Computed properties of LiTlF4 (R-3m)

LiTlF4 was modelled from LiInF4 (R-3m; itself made from CdF2 by substitution) by replacing In by Ga, then replacing Ga by Tl.

We optimised the atoms and lattice with plane-wave PBE in VASP, keeping the symmetry. We then ran the hybrid PBE0@PBE (GPAW) and r2SCAN (GPAW) on the result. For comparison we relaxed it with the machine-learned potential SevenNet-0.

Computing times, on virtual CPUs of a shared server
Method | k-points | One run
PBE (VASP) | 8×8×8 | not given
r2SCAN (GPAW) | 8×8×8 | 8.1 min on 2 CPUs
PBE0@PBE (GPAW) | 5×5×5 | 7.1 min on 2 CPUs
SevenNet-0 | n/a | under 1 s on 1 CPU
One run is the wall time to compute the 6-atom cell from scratch, at fixed geometry with those k-points, plus any analysis of its bands, orbitals and charges, which differs between methods.

A machine-learned potential finds that this structure, once disturbed, distorts and gains at least 37 meV per atom. Spin-orbit coupling is left out of the properties listed below, though the crystal holds Tl.

Band gap (eV): PBE gives 2.46, PBE0@PBE gives 5.09, r2SCAN gives 2.99
Formation energy (eV/atom): PBE gives −2.124, SevenNet-0 gives −2.113
Volume per atom (Å³): PBE gives 12.92, SevenNet-0 gives 12.76
Bulk modulus (GPa): PBE gives 58, SevenNet-0 gives 59
Harmonic-mean electron mass (m_e): PBE gives 0.639, r2SCAN gives 0.649
Harmonic-mean hole mass (m_e): PBE gives 4.48, r2SCAN gives 4.29
Shear modulus (GPa): PBE gives 16, SevenNet-0 gives 14

In PBE the gap is indirect; the valence edge is mainly F p; the conduction edge is mainly Tl s and F p.

At 0 K, PBE finds it unstable, with imaginary vibration at the zone centre (down to 142i cm⁻¹).

The crystal is trigonal (R-3m). Its primitive cell in fractional coordinates:
a, b, c = 4.033, 4.033, 5.978 Å; α, β, γ = 90°, 109.71°, 120°
Li 0 0.5 0.5
F 0.7501 0.375 0.1251
F 0.2517 0.1259 0.3776
F 0.7483 0.8741 0.6224
F 0.2499 0.625 0.8749
Tl 0 0 0

Li has 8 F at 2.06 to 2.42 Å; Tl has 8 F at 2.08 to 2.43 Å.